Computed properties of Sn2Pb2SeS3 (P4/mmm)

This crystal was built from PbS (Fm-3m) by replacing 25% of the S by Se in an ordered pattern, then replacing 50% of the Pb by Sn in an ordered pattern.

How was it computed?
Structure relaxed by PBE in the program GPAW. Relaxed separately: the machine-learned potential PET-MAD-S 1.6 and BLYP (VASP).

Computing times, on virtual CPUs of a shared server
Method | k-points | One run
PBE (GPAW) | 4×4×4 | 2.7 min on 2 CPUs
BLYP (VASP) | 4×4×4 | not given
r2SCAN (VASP) | 4×4×4 | not given
HSE06 (PySCF) | 2×2×2 | not given
PET-MAD-S 1.6 | n/a | under 1 s on 1 CPU
One run is the wall time to compute the 8-atom cell from scratch, at fixed geometry with those k-points, plus any analysis of its bands, orbitals and charges, which differs between methods.

A machine-learned potential finds that this structure, once disturbed, distorts and gains at least 11 meV per atom. The formation energy's elemental references include the S8 molecule.

What does the calculation predict?
Property | Method and value
Formation energy (eV/atom) | PBE gives −0.455, PET-MAD-S 1.6 gives −0.544, BLYP gives −0.481
Volume per atom (Å³) | PBE gives 26.77, PET-MAD-S 1.6 gives 26.52, BLYP gives 28.85
Bulk modulus (GPa) | PBE gives 52, PET-MAD-S 1.6 gives 54, BLYP gives 45
Shear modulus (GPa) | PET-MAD-S 1.6 gives 27, BLYP gives 27
Debye temperature from elasticity (K) | PET-MAD-S 1.6 gives 228, BLYP gives 230

It has no band gap in PBE. Local-orbital LDA in the program CP2K disagrees on the volume per atom, giving 24.46 Å³.

What is known of its stability?
The polar vibrations of monochalcogenides of Ge, Sn or Pb are sensitive to the pseudopotential, the basis and, with a narrow gap or none, the k-mesh. Under one functional, two programs can differ on them by tens of cm⁻¹, and even on whether the cell is stable, so a difference between methods needn't come from the functional. At 0 K, PBE finds it unstable, with imaginary vibration at the zone centre (down to 105i cm⁻¹).

Where are the atoms?
The crystal is tetragonal (P4/mmm). Its primitive cell in fractional coordinates:
a, b, c = 5.987, 5.974, 5.987 Å; α, β, γ = 90°, 90°, 90°
Se 0.5 0.5 0.5
S 0 0 0.5
S 0 0.5 0
S 0.5 0 0
Sn 0 0 0
Sn 0.5 0 0.5
Pb 0.5 0.5 0
Pb 0 0.5 0.5

Pb has 4 S at 2.99 and 2 Se at 2.99 Å.